Relaxed structures: InAlN2

In InAlN2, a fraction x of the In atoms was replaced by Sc. Every composition used one cell of 8 atoms with 2 of these sites, and the atoms and the lattice relaxed.

ScAlN2 (Pmn21), relaxed in PBEsol (VASP) (doubtful):
{"group": "Pmn2_1", "cell": {"a": 3.386, "b": 6.096, "c": 4.507}, "sites": [["Al", "2a", 0, 0.0812, 0.5273], ["N", "2a", 0, 0.0587, 0.0964], ["N", "2a", 0, 0.3967, 0.5639], ["Sc", "2a", 0, 0.4021, 0.0523]]}
